Relaxed structures: MgHg6Te7

In MgHg6Te7, every Mg atom was replaced by Be, Zn or Cd. Each began in the structure of MgHg6Te7, and the atoms and the lattice relaxed within its symmetry.

MgHg6Te7 (R3m), relaxed in BEEF-vdW (VASP):
{"group": "R3m", "cell": {"a": 4.753, "c": 81.194}, "sites": [["Hg", "3a", 0, 0, 0.0011], ["Hg", "3a", 0, 0, 0.1421], ["Hg", "3a", 0, 0, 0.2863], ["Hg", "3a", 0, 0, 0.4276], ["Hg", "3a", 0, 0, 0.5716], ["Hg", "3a", 0, 0, 0.8569], ["Mg", "3a", 0, 0, 0.714], ["Te", "3a", 0, 0, 0.0373], ["Te", "3a", 0, 0, 0.1781], ["Te", "3a", 0, 0, 0.3222], ["Te", "3a", 0, 0, 0.4635], ["Te", "3a", 0, 0, 0.6075], ["Te", "3a", 0, 0, 0.7489], ["Te", "3a", 0, 0, 0.8928]]}

MgHg6Te7 (R3m), relaxed in LDA (SIESTA):
{"group": "R3m", "cell": {"a": 4.565, "c": 77.857}, "sites": [["Hg", "3a", 0, 0, 0.143], ["Hg", "3a", 0, 0, 0.4286], ["Hg", "3a", 0, 0, 0.5719], ["Hg", "3a", 0, 0, 0.7141], ["Hg", "3a", 0, 0, 0.8575], ["Hg", "3a", 0, 0, 0.9995], ["Mg", "3a", 0, 0, 0.2859], ["Te", "3a", 0, 0, 0.1072], ["Te", "3a", 0, 0, 0.2503], ["Te", "3a", 0, 0, 0.3927], ["Te", "3a", 0, 0, 0.536], ["Te", "3a", 0, 0, 0.6782], ["Te", "3a", 0, 0, 0.8216], ["Te", "3a", 0, 0, 0.9635]]}

BeHg6Te7 (R3m), relaxed in PBEsol (our DFT code):
{"group": "R3m", "cell": {"a": 4.519, "c": 77.718}, "sites": [["Be", "3a", 0, 0, 0.7146], ["Hg", "3a", 0, 0, 0.004], ["Hg", "3a", 0, 0, 0.1408], ["Hg", "3a", 0, 0, 0.2881], ["Hg", "3a", 0, 0, 0.4252], ["Hg", "3a", 0, 0, 0.5723], ["Hg", "3a", 0, 0, 0.8566], ["Te", "3a", 0, 0, 0.0401], ["Te", "3a", 0, 0, 0.1768], ["Te", "3a", 0, 0, 0.3241], ["Te", "3a", 0, 0, 0.4611], ["Te", "3a", 0, 0, 0.6083], ["Te", "3a", 0, 0, 0.7455], ["Te", "3a", 0, 0, 0.8926]]}

BeHg6Te7 (R3m), relaxed in HISS (our DFT code):
{"group": "R3m", "cell": {"a": 4.524, "c": 77.818}, "sites": [["Be", "3a", 0, 0, 0.7148], ["Hg", "3a", 0, 0, 0.0037], ["Hg", "3a", 0, 0, 0.141], ["Hg", "3a", 0, 0, 0.2879], ["Hg", "3a", 0, 0, 0.4253], ["Hg", "3a", 0, 0, 0.5723], ["Hg", "3a", 0, 0, 0.8566], ["Te", "3a", 0, 0, 0.0398], ["Te", "3a", 0, 0, 0.1769], ["Te", "3a", 0, 0, 0.3239], ["Te", "3a", 0, 0, 0.4612], ["Te", "3a", 0, 0, 0.6082], ["Te", "3a", 0, 0, 0.7457], ["Te", "3a", 0, 0, 0.8926]]}

ZnHg6Te7 (R3m), relaxed in HISS (our DFT code):
{"group": "R3m", "cell": {"a": 4.566, "c": 78.363}, "sites": [["Hg", "3a", 0, 0, 0.1431], ["Hg", "3a", 0, 0, 0.4282], ["Hg", "3a", 0, 0, 0.573], ["Hg", "3a", 0, 0, 0.7132], ["Hg", "3a", 0, 0, 0.8581], ["Hg", "3a", 0, 0, 0.9981], ["Te", "3a", 0, 0, 0.1072], ["Te", "3a", 0, 0, 0.2521], ["Te", "3a", 0, 0, 0.3922], ["Te", "3a", 0, 0, 0.5372], ["Te", "3a", 0, 0, 0.6773], ["Te", "3a", 0, 0, 0.8222], ["Te", "3a", 0, 0, 0.9621], ["Zn", "3a", 0, 0, 0.2859]]}

CdHg6Te7 (R3m), relaxed in BEEF-vdW (VASP):
{"group": "R3m", "cell": {"a": 4.766, "c": 81.527}, "sites": [["Cd", "3a", 0, 0, 0.7142], ["Hg", "3a", 0, 0, 0.0002], ["Hg", "3a", 0, 0, 0.1427], ["Hg", "3a", 0, 0, 0.2858], ["Hg", "3a", 0, 0, 0.4284], ["Hg", "3a", 0, 0, 0.5715], ["Hg", "3a", 0, 0, 0.8571], ["Te", "3a", 0, 0, 0.0361], ["Te", "3a", 0, 0, 0.1785], ["Te", "3a", 0, 0, 0.3216], ["Te", "3a", 0, 0, 0.4641], ["Te", "3a", 0, 0, 0.6072], ["Te", "3a", 0, 0, 0.7498], ["Te", "3a", 0, 0, 0.8929]]}

CdHg6Te7 (R3m), relaxed in HISS (our DFT code):
{"group": "R3m", "cell": {"a": 4.608, "c": 79.01}, "sites": [["Cd", "3a", 0, 0, 0.7142], ["Hg", "3a", 0, 0, 0.1429], ["Hg", "3a", 0, 0, 0.2857], ["Hg", "3a", 0, 0, 0.4287], ["Hg", "3a", 0, 0, 0.5714], ["Hg", "3a", 0, 0, 0.8571], ["Hg", "3a", 0, 0, 0.9999], ["Te", "3a", 0, 0, 0.0357], ["Te", "3a", 0, 0, 0.1786], ["Te", "3a", 0, 0, 0.3214], ["Te", "3a", 0, 0, 0.4643], ["Te", "3a", 0, 0, 0.6071], ["Te", "3a", 0, 0, 0.7501], ["Te", "3a", 0, 0, 0.8929]]}

CdHg6Te7 (R3m), relaxed in LDA (SIESTA):
{"group": "R3m", "cell": {"a": 4.564, "c": 78.061}, "sites": [["Cd", "3a", 0, 0, 0.7143], ["Hg", "3a", 0, 0, 0.0002], ["Hg", "3a", 0, 0, 0.1427], ["Hg", "3a", 0, 0, 0.2858], ["Hg", "3a", 0, 0, 0.4284], ["Hg", "3a", 0, 0, 0.5714], ["Hg", "3a", 0, 0, 0.8571], ["Te", "3a", 0, 0, 0.036], ["Te", "3a", 0, 0, 0.1785], ["Te", "3a", 0, 0, 0.3215], ["Te", "3a", 0, 0, 0.4642], ["Te", "3a", 0, 0, 0.6072], ["Te", "3a", 0, 0, 0.75], ["Te", "3a", 0, 0, 0.8928]]}

CdHg6Te7 (R3m), held on the lattice of MgHg6Te7, relaxed in r2SCAN (our DFT code):
{"group": "R3m", "cell": {"a": 4.644, "c": 79.293}, "sites": [["Cd", "3a", 0, 0, 0.7142], ["Hg", "3a", 0, 0, 0], ["Hg", "3a", 0, 0, 0.1427], ["Hg", "3a", 0, 0, 0.2857], ["Hg", "3a", 0, 0, 0.4285], ["Hg", "3a", 0, 0, 0.5714], ["Hg", "3a", 0, 0, 0.8571], ["Te", "3a", 0, 0, 0.0359], ["Te", "3a", 0, 0, 0.1786], ["Te", "3a", 0, 0, 0.3215], ["Te", "3a", 0, 0, 0.4643], ["Te", "3a", 0, 0, 0.6072], ["Te", "3a", 0, 0, 0.75], ["Te", "3a", 0, 0, 0.8929]]}

CdHg6Te7 (R3m), held on the lattice of MgHg6Te7, relaxed in PBEsol (our DFT code):
{"group": "R3m", "cell": {"a": 4.604, "c": 78.572}, "sites": [["Cd", "3a", 0, 0, 0.7142], ["Hg", "3a", 0, 0, 0.0001], ["Hg", "3a", 0, 0, 0.1427], ["Hg", "3a", 0, 0, 0.2857], ["Hg", "3a", 0, 0, 0.4285], ["Hg", "3a", 0, 0, 0.5714], ["Hg", "3a", 0, 0, 0.8571], ["Te", "3a", 0, 0, 0.036], ["Te", "3a", 0, 0, 0.1785], ["Te", "3a", 0, 0, 0.3216], ["Te", "3a", 0, 0, 0.4642], ["Te", "3a", 0, 0, 0.6072], ["Te", "3a", 0, 0, 0.75], ["Te", "3a", 0, 0, 0.8929]]}

CdHg6Te7 (R3m), held on the lattice of MgHg6Te7, relaxed in HISS (our DFT code):
{"group": "R3m", "cell": {"a": 4.603, "c": 78.768}, "sites": [["Cd", "3a", 0, 0, 0.7142], ["Hg", "3a", 0, 0, 0.1428], ["Hg", "3a", 0, 0, 0.2856], ["Hg", "3a", 0, 0, 0.4286], ["Hg", "3a", 0, 0, 0.5714], ["Hg", "3a", 0, 0, 0.8571], ["Hg", "3a", 0, 0, 0.9999], ["Te", "3a", 0, 0, 0.0357], ["Te", "3a", 0, 0, 0.1786], ["Te", "3a", 0, 0, 0.3214], ["Te", "3a", 0, 0, 0.4643], ["Te", "3a", 0, 0, 0.6072], ["Te", "3a", 0, 0, 0.7501], ["Te", "3a", 0, 0, 0.8929]]}
